Relaxed structures: Ge

In pure Ge, a fraction x of the Ge atoms was replaced by Si. Every composition used one cell of 8 atoms, and the atoms and the lattice relaxed.

SiGe7 (P-43m), relaxed in PBE (VASP):
{"group": "P-43m", "cell": {"a": 5.714}, "sites": [["Ge", "3d", 0, 0, 0.5], ["Ge", "4e", 0.2533, 0.2533, 0.7467], ["Si", "1b", 0.5, 0.5, 0.5]]}
